Relaxed structures: ScSb3Se2Te4

In ScSb3Se2Te4, every Sc atom was replaced by Ga, As or In. Each began in the structure of ScSb3Se2Te4, and the atoms and the lattice relaxed within its symmetry.

ScSb3Se2Te4 (R3m), relaxed in PBE+D3(BJ) (VASP):
{"group": "R3m", "cell": {"a": 4.137, "c": 58.882}, "sites": [["Sb", "3a", 0, 0, 0.2], ["Sb", "3a", 0, 0, 0.2988], ["Sb", "3a", 0, 0, 0.7009], ["Sc", "3a", 0, 0, 0.7996], ["Se", "3a", 0, 0, 0.1128], ["Se", "3a", 0, 0, 0.8915], ["Te", "3a", 0, 0, 0.3972], ["Te", "3a", 0, 0, 0.4979], ["Te", "3a", 0, 0, 0.6019], ["Te", "3a", 0, 0, 0.9993]]}

GaSb3Se2Te4 (Cm), relaxed in PBE+D3(BJ) (VASP) (doubtful: the cells may differ in a second way, such as a distortion that only some of them made, so their differences needn't come from the stated change):
{"group": "Cm", "cell": {"a": 7.156, "b": 4.126, "c": 19.161, "beta": 97.34}, "sites": [["Ga", "2a", 0.1998, 0, 0.6063], ["Sb", "2a", 0.2021, 0.5, 0.1042], ["Sb", "2a", 0.2959, 0, 0.8902], ["Sb", "2a", 0.3016, 0.5, 0.4055], ["Se", "2a", 0.1095, 0, 0.3254], ["Se", "2a", 0.388, 0.5, 0.6669], ["Te", "2a", 0.0054, 0.5, 0.5092], ["Te", "2a", 0.0972, 0.5, 0.7969], ["Te", "2a", 0.4012, 0, 0.198], ["Te", "2a", 0.4992, 0.5, 0.9975]]}

AsSb3Se2Te4 (Cm), held on the lattice of ScSb3Se2Te4, relaxed in PBE+D3(BJ) (VASP):
{"group": "Cm", "cell": {"a": 7.163, "b": 4.136, "c": 19.81, "beta": 96.92}, "sites": [["As", "2a", 0.299, 0.5, 0.3972], ["Sb", "2a", 0.1977, 0, 0.5935], ["Sb", "2a", 0.2029, 0.5, 0.1085], ["Sb", "2a", 0.2998, 0, 0.8992], ["Se", "2a", 0.1101, 0, 0.3304], ["Se", "2a", 0.3904, 0.5, 0.6713], ["Te", "2a", 0.0012, 0, 0.0035], ["Te", "2a", 0.1029, 0.5, 0.8085], ["Te", "2a", 0.3998, 0, 0.1992], ["Te", "2a", 0.4962, 0, 0.4887]]}
